Relaxed structures: NaCoO2

One point defect at a time was put into NaCoO2: Na vacancy; Co vacancy. The perfect cell has 32 atoms. Its lattice was held, and the atoms relaxed.

A neutral Na vacancy in NaCoO2 (P63/mmc), 32-atom cell, spin-polarized, relaxed in PBEsol (GPAW):
{"group": "P-6m2", "cell": {"a": 5.788, "c": 10.35}, "sites": [["Co", "2i", "2/3", "1/3", 0.2523], ["Co", "6n", 0.1662, 0.3324, 0.2501], ["Na", "1d", "1/3", "2/3", 0.5], ["Na", "3j", 0.5, 0, 0], ["Na", "3k", 0.3333, 0.1666, 0.5], ["O", "2g", 0, 0, 0.3436], ["O", "2h", "1/3", "2/3", 0.1587], ["O", "6n", 0.0017, 0.5008, 0.3444], ["O", "6n", 0.3363, 0.1682, 0.1614]]}

A neutral Co vacancy in NaCoO2 (P63/mmc), 32-atom cell, spin-polarized, relaxed in PBEsol (GPAW):
{"group": "P-3m1", "cell": {"a": 5.788, "c": 10.35}, "sites": [["Co", "1a", 0, 0, 0], ["Co", "3e", 0, 0.5, 0], ["Co", "3f", 0, 0.5, 0.5], ["Na", "2d", "1/3", "2/3", 0.243], ["Na", "6i", 0.1622, 0.3245, 0.741], ["O", "2d", "1/3", "2/3", 0.595], ["O", "2d", "1/3", "2/3", 0.9064], ["O", "6i", 0.1659, 0.3319, 0.0923], ["O", "6i", 0.1822, 0.3645, 0.4051]]}
